Relaxed structures: Sc8Ru2Al

In Sc8Ru2Al, one Sc atom in 24 (5-fold site) was replaced by Y, Zr or W. All runs used one cell of 33 atoms, in which the atoms and the lattice relaxed.

Sc8Ru2Al (Cm), relaxed in r2SCAN:
{"group": "Cm", "cell": {"a": 8.067, "b": 14.675, "c": 4.864, "beta": 127.07}, "sites": [["Al", "2a", 0.0692, 0.5, 0.5691], ["Ru", "4b", 0.0921, 0.1699, 0.5921], ["Sc", "2a", 0.0029, 0, 0.0026], ["Sc", "2a", 0.2743, 0, 0.7742], ["Sc", "4b", 0.2154, 0.3883, 0.2154], ["Sc", "4b", 0.3568, 0.1691, 0.3569], ["Sc", "4b", 0.3919, 0.2917, 0.8919]]}

Sc8Ru2Al (Cm), relaxed in PBEsol:
{"group": "Cm", "cell": {"a": 7.989, "b": 14.522, "c": 4.794, "beta": 126.88}, "sites": [["Al", "2a", 0.4304, 0, 0.4303], ["Ru", "4b", 0.4074, 0.3302, 0.4074], ["Sc", "2a", 0.225, 0.5, 0.2249], ["Sc", "2a", 0.4984, 0.5, 0.9983], ["Sc", "4b", 0.1069, 0.2081, 0.107], ["Sc", "4b", 0.1433, 0.3315, 0.6434], ["Sc", "4b", 0.2861, 0.1115, 0.7862]]}

Sc8Ru2Al (Cm), relaxed in r2SCAN+D3(BJ):
{"group": "Cm", "cell": {"a": 8.015, "b": 14.584, "c": 4.828, "beta": 127.03}, "sites": [["Al", "2a", 0.0694, 0.5, 0.5694], ["Ru", "4b", 0.0927, 0.1697, 0.5927], ["Sc", "2a", 0.0036, 0, 0.0034], ["Sc", "2a", 0.275, 0, 0.7749], ["Sc", "4b", 0.2135, 0.3883, 0.2135], ["Sc", "4b", 0.3571, 0.1689, 0.3571], ["Sc", "4b", 0.3921, 0.2922, 0.8921]]}

Sc8Ru2Al (Cm), relaxed in HSE06:
{"group": "Cm", "cell": {"a": 8.081, "b": 14.629, "c": 4.899, "beta": 127.3}, "sites": [["Al", "2a", 0.0689, 0.5, 0.569], ["Ru", "4b", 0.0915, 0.1702, 0.5914], ["Sc", "2a", 0.0025, 0, 0.0026], ["Sc", "2a", 0.2724, 0, 0.7723], ["Sc", "4b", 0.2168, 0.3866, 0.2169], ["Sc", "4b", 0.3577, 0.1697, 0.3578], ["Sc", "4b", 0.3913, 0.2916, 0.8913]]}

Y substituting for Sc (5-fold site) in Sc8Ru2Al (Cm), 1 in 24, relaxed in r2SCAN:
33
Lattice="-4.8717 0 6.4379 -2.4359 -7.384 3.219 9.7532 0 6.4452" pbc="T T T"
Y 0.035 0 0.044
Sc 2.502 0 1.824
Sc 0.019 -2.525 2.32
Al 0.012 0 3.627
Al 4.884 0 3.692
Ru -0.003 -4.885 3.814
Sc -2.416 -1.68 4.581
Sc 2.434 -1.634 4.632
Sc -2.417 -4.859 5.539
Sc 2.447 -4.898 5.524
Sc 4.868 -3.062 5.746
Sc 0.016 -3.089 5.762
Sc -0.048 0 6.41
Sc 4.9 0 6.489
Ru -2.439 -2.499 7.033
Ru 2.441 -2.526 7.041
Ru 7.318 -2.492 7.033
Sc -4.852 -5.704 7.8
Sc 4.866 -5.727 7.818
Sc -0.001 -5.75 7.851
Sc 2.41 0 8.171
Sc 7.286 0 8.251
Sc 0.011 -2.486 8.743
Sc 4.857 -2.512 8.743
Sc -2.42 -4.295 8.98
Sc 2.432 -4.322 8.965
Sc 7.312 -4.267 8.951
Al 4.859 0 10.021
Ru 0.006 -4.858 10.26
Ru 4.882 -4.892 10.252
Sc 2.43 -1.658 11.037
Sc 2.421 -4.872 11.962
Sc 4.877 -3.117 12.17

Y substituting for Sc (5-fold site) in Sc8Ru2Al (Cm), 1 in 24, relaxed in PBEsol:
33
Lattice="-4.8015 0 6.3917 -2.4007 -7.3053 3.1958 9.6106 0 6.3974" pbc="T T T"
Y 0.034 0 0.033
Sc 2.464 0 1.814
Sc 0.017 -2.49 2.303
Al 0.011 0 3.602
Al 4.814 0 3.669
Ru -0.004 -4.837 3.791
Sc -2.385 -1.659 4.539
Sc 2.4 -1.614 4.588
Sc 2.41 -4.854 5.483
Sc -2.384 -4.815 5.499
Sc 0.014 -3.053 5.726
Sc 4.798 -3.026 5.712
Sc -0.051 0 6.355
Sc 4.831 0 6.434
Ru -2.404 -2.468 6.987
Ru 2.406 -2.498 6.993
Ru 7.211 -2.462 6.986
Sc 4.797 -5.666 7.748
Sc -4.785 -5.646 7.735
Sc -0.001 -5.691 7.784
Sc 2.372 0 8.114
Sc 7.182 0 8.195
Sc 0.01 -2.451 8.678
Sc 4.786 -2.478 8.677
Sc -2.387 -4.252 8.922
Sc 2.397 -4.279 8.908
Sc 7.205 -4.225 8.896
Al 4.785 0 9.95
Ru 0.005 -4.808 10.189
Ru 4.81 -4.843 10.182
Sc 2.397 -1.639 10.944
Sc 2.386 -4.827 11.873
Sc 4.805 -3.08 12.092

Y substituting for Sc (5-fold site) in Sc8Ru2Al (Cm), 1 in 24, relaxed in HSE06:
33
Lattice="-4.9088 0 6.4317 -2.4544 -7.3593 3.2159 9.8253 0 6.4374" pbc="T T T"
Y 0.006 0 0.034
Sc 2.51 0 1.792
Sc 0.02 -2.521 2.323
Al 0.011 0 3.634
Al 4.916 0 3.67
Ru 0.001 -4.857 3.808
Sc -2.436 -1.69 4.604
Sc 2.456 -1.657 4.628
Sc 2.464 -4.865 5.523
Sc -2.434 -4.838 5.539
Sc 0.016 -3.074 5.748
Sc 4.904 -3.057 5.736
Sc -0.023 0 6.418
Sc 4.939 0 6.465
Ru -2.453 -2.502 7.024
Ru 2.458 -2.516 7.028
Ru 7.368 -2.49 7.018
Sc -4.89 -5.67 7.82
Sc 0.002 -5.702 7.843
Sc 4.899 -5.677 7.819
Sc 2.444 0 8.157
Sc 7.332 0 8.234
Sc 0.01 -2.494 8.739
Sc 4.891 -2.509 8.739
Sc 7.366 -4.245 8.941
Sc -2.438 -4.285 8.963
Sc 2.449 -4.302 8.952
Al 4.899 0 10.015
Ru 4.913 -4.87 10.234
Ru 0.003 -4.843 10.244
Sc 2.444 -1.682 11.035
Sc 2.437 -4.851 11.954
Sc 4.912 -3.114 12.157

Zr substituting for Sc (5-fold site) in Sc8Ru2Al (Cm), 1 in 24, relaxed in r2SCAN:
33
Lattice="-4.8469 0 6.4312 -2.4235 -7.3662 3.2156 9.6964 0 6.4331" pbc="T T T"
Sc 2.409 0 1.747
Sc 0.012 -2.472 2.29
Al -0.009 0 3.659
Al 4.854 0 3.657
Ru -0.002 -4.846 3.829
Sc -2.462 -1.616 4.639
Sc 2.427 -1.644 4.599
Sc -2.411 -4.894 5.506
Sc 2.423 -4.871 5.515
Sc -0.007 -3.056 5.738
Sc 4.854 -3.067 5.733
Sc -0.012 0 6.44
Sc 4.858 0 6.445
Ru -2.426 -2.52 7.045
Ru 2.428 -2.502 7.022
Ru 7.272 -2.516 7.031
Sc 0.004 -5.722 7.814
Sc 4.885 -5.737 7.837
Sc -4.886 -5.75 7.854
Sc 2.413 0 8.177
Sc 7.298 0 8.161
Sc 0 -2.495 8.731
Sc 4.841 -2.492 8.716
Sc 2.431 -4.299 8.949
Sc -2.43 -4.31 8.954
Sc 7.275 -4.253 8.991
Al 4.855 0 10.054
Ru 0.004 -4.864 10.237
Ru 4.849 -4.85 10.246
Sc 2.461 -1.629 11.052
Sc 2.418 -4.874 11.932
Sc 4.851 -3.113 12.206
Zr 4.849 0 12.815

Zr substituting for Sc (5-fold site) in Sc8Ru2Al (Cm), 1 in 24, relaxed in PBEsol:
33
Lattice="-4.7824 0 6.3812 -2.3912 -7.2872 3.1906 9.5666 0 6.3827" pbc="T T T"
Sc 2.383 0 1.733
Sc 0.011 -2.442 2.275
Al -0.013 0 3.627
Al 4.792 0 3.631
Ru -0.001 -4.797 3.804
Sc 2.395 -1.626 4.548
Sc -2.435 -1.588 4.593
Sc -2.38 -4.845 5.466
Sc 2.389 -4.826 5.471
Sc -0.009 -3.015 5.697
Sc 4.791 -3.035 5.691
Sc 0.001 0 6.38
Sc 4.769 0 6.386
Ru -2.393 -2.49 6.994
Ru 2.395 -2.469 6.965
Ru 7.174 -2.496 6.979
Sc 0.004 -5.661 7.739
Sc -4.826 -5.699 7.784
Sc 4.824 -5.689 7.777
Sc 2.379 0 8.125
Sc 7.196 0 8.084
Sc 4.779 -2.454 8.646
Sc -0.003 -2.462 8.662
Sc -2.4 -4.272 8.887
Sc 2.4 -4.253 8.881
Sc 7.179 -4.216 8.932
Al 4.788 0 9.982
Ru 0.004 -4.818 10.155
Ru 4.783 -4.791 10.17
Sc 2.433 -1.599 10.968
Sc 2.388 -4.834 11.837
Sc 4.787 -3.071 12.122
Zr 4.794 0 12.727

Zr substituting for Sc (5-fold site) in Sc8Ru2Al (Cm), 1 in 24, relaxed in HSE06:
33
Lattice="-4.8716 0 6.4409 -2.4358 -7.3379 3.2204 9.7425 0 6.4404" pbc="T T T"
Sc 2.419 0 1.738
Sc 0.006 -2.47 2.298
Al -0.001 0 3.667
Al 4.871 0 3.658
Ru -0.008 -4.826 3.825
Sc 2.441 -1.666 4.608
Sc -2.465 -1.643 4.657
Sc -2.43 -4.868 5.518
Sc 2.443 -4.842 5.525
Sc 0 -3.052 5.744
Sc 4.875 -3.054 5.746
Sc -0.009 0 6.447
Sc 4.897 0 6.447
Ru -2.444 -2.512 7.045
Ru 2.439 -2.498 7.032
Ru 7.313 -2.493 7.037
Sc 0.005 -5.672 7.828
Sc 4.894 -5.672 7.838
Sc -4.901 -5.695 7.877
Sc 2.431 0 8.183
Sc 7.325 0 8.191
Sc 0.008 -2.495 8.745
Sc 4.858 -2.498 8.733
Sc -2.435 -4.286 8.964
Sc 2.439 -4.284 8.967
Sc 7.303 -4.234 8.996
Al 4.874 0 10.077
Ru 0.003 -4.84 10.253
Ru 4.877 -4.845 10.257
Sc 2.458 -1.666 11.059
Sc 2.423 -4.84 11.954
Sc 4.867 -3.104 12.216
Zr 4.849 0 12.815

W substituting for Sc (5-fold site) in Sc8Ru2Al (Cm), 1 in 24, relaxed in r2SCAN:
33
Lattice="-4.8063 0 6.4352 -2.4031 -7.3009 3.2176 9.6413 0 6.4569" pbc="T T T"
Sc 1.877 0 1.602
Sc -0.023 -2.42 2.391
Al 4.864 0 3.704
Ru 0.045 -4.789 3.86
Al -0.043 0 3.984
Sc -2.527 -1.552 4.645
Sc 2.417 -1.581 4.635
Sc -2.426 -4.881 5.609
Sc 2.405 -4.795 5.563
Sc 4.866 -2.985 5.702
Sc -0.029 -2.953 5.763
Sc 5.03 0 6.558
Sc -0.261 0 6.757
Ru 2.435 -2.499 7.037
Ru 7.19 -2.526 7.047
Ru -2.358 -2.512 7.077
Sc 4.997 -5.717 7.81
Sc -4.93 -5.749 7.863
Sc 0.014 -5.72 7.853
Sc 7.649 0 8.018
Sc 2.414 0 8.082
Sc 4.87 -2.523 8.697
Sc 0.002 -2.506 8.78
Sc 2.463 -4.316 8.92
Sc -2.432 -4.348 8.98
Sc 7.251 -4.321 9.132
Al 4.889 0 9.849
Ru 0.032 -4.801 10.254
Ru 4.787 -4.775 10.264
Sc 2.593 -1.583 11.027
Sc 2.467 -4.778 11.914
Sc 4.847 -2.98 12.35
W 4.815 0 12.391

W substituting for Sc (5-fold site) in Sc8Ru2Al (Cm), 1 in 24, relaxed in PBEsol:
33
Lattice="-4.7558 0 6.38 -2.3779 -7.2305 3.19 9.524 0 6.3895" pbc="T T T"
Sc 1.827 0 1.592
Sc -0.025 -2.401 2.388
Al 4.807 0 3.657
Ru 0.049 -4.753 3.83
Al -0.05 0 3.956
Sc 2.393 -1.561 4.568
Sc -2.514 -1.53 4.6
Sc 2.382 -4.751 5.509
Sc -2.403 -4.83 5.578
Sc 4.809 -2.949 5.64
Sc -0.026 -2.918 5.708
Sc 4.97 0 6.481
Sc -0.294 0 6.709
Ru -2.329 -2.477 7.02
Ru 2.41 -2.475 6.963
Ru 7.1 -2.501 6.981
Sc 4.943 -5.668 7.725
Sc -4.892 -5.7 7.79
Sc 0.015 -5.669 7.758
Sc 2.379 0 7.994
Sc 7.547 0 7.955
Sc 4.804 -2.494 8.605
Sc 0.005 -2.48 8.699
Sc 2.432 -4.281 8.83
Sc -2.404 -4.313 8.898
Sc 7.158 -4.28 9.061
Al 4.827 0 9.743
Ru 0.032 -4.755 10.153
Ru 4.722 -4.729 10.171
Sc 2.565 -1.562 10.915
Sc 2.426 -4.737 11.795
Sc 4.78 -2.95 12.251
W 4.73 0 12.29

W substituting for Sc (5-fold site) in Sc8Ru2Al (Cm), 1 in 24, relaxed in r2SCAN+D3(BJ):
33
Lattice="-4.7723 0 6.3961 -2.3861 -7.255 3.1981 9.5701 0 6.4154" pbc="T T T"
Sc 1.882 0 1.61
Sc -0.019 -2.394 2.368
Al 4.823 0 3.677
Ru 0.046 -4.76 3.839
Al -0.044 0 3.962
Sc 2.398 -1.573 4.591
Sc -2.51 -1.542 4.606
Sc 2.387 -4.767 5.529
Sc -2.405 -4.861 5.566
Sc 4.827 -2.958 5.667
Sc -0.029 -2.928 5.726
Sc 4.992 0 6.514
Sc -0.254 0 6.721
Ru -2.34 -2.495 7.037
Ru 2.415 -2.481 6.997
Ru 7.138 -2.507 7.003
Sc 4.957 -5.679 7.748
Sc -4.896 -5.713 7.804
Sc 0.012 -5.682 7.789
Sc 2.398 0 8.035
Sc 7.579 0 7.985
Sc 4.829 -2.502 8.644
Sc 0.001 -2.488 8.727
Sc -2.415 -4.327 8.924
Sc 2.441 -4.297 8.865
Sc 7.198 -4.289 9.072
Al 4.851 0 9.795
Ru 0.029 -4.774 10.196
Ru 4.752 -4.748 10.202
Sc 2.571 -1.576 10.947
Sc 2.443 -4.753 11.842
Sc 4.812 -2.966 12.27
W 4.778 0 12.335

W substituting for Sc (5-fold site) in Sc8Ru2Al (Cm), 1 in 24, relaxed in HSE06:
33
Lattice="-4.8247 0 6.4232 -2.4124 -7.2883 3.2116 9.713 0 6.4707" pbc="T T T"
Sc 1.901 0 1.57
Sc -0.02 -2.433 2.389
Al 4.893 0 3.73
Ru 0.031 -4.771 3.844
Al -0.021 0 3.969
Sc -2.514 -1.576 4.642
Sc 2.432 -1.594 4.662
Sc -2.432 -4.856 5.601
Sc 2.436 -4.787 5.575
Sc 4.897 -2.98 5.72
Sc -0.014 -2.96 5.77
Sc 5.078 0 6.592
Sc -0.225 0 6.73
Ru 2.45 -2.498 7.05
Ru -2.381 -2.518 7.055
Ru 7.25 -2.508 7.059
Sc 5.023 -5.682 7.826
Sc -4.927 -5.712 7.854
Sc 0.02 -5.694 7.874
Sc 7.748 0 7.993
Sc 2.439 0 8.085
Sc 4.906 -2.545 8.722
Sc 0.024 -2.502 8.787
Sc 2.485 -4.308 8.931
Sc -2.426 -4.329 8.982
Sc 7.302 -4.314 9.119
Al 4.956 0 9.823
Ru 0.038 -4.791 10.261
Ru 4.837 -4.781 10.27
Sc 2.611 -1.607 11.038
Sc 2.494 -4.744 11.933
Sc 4.889 -2.974 12.331
W 4.889 0 12.326
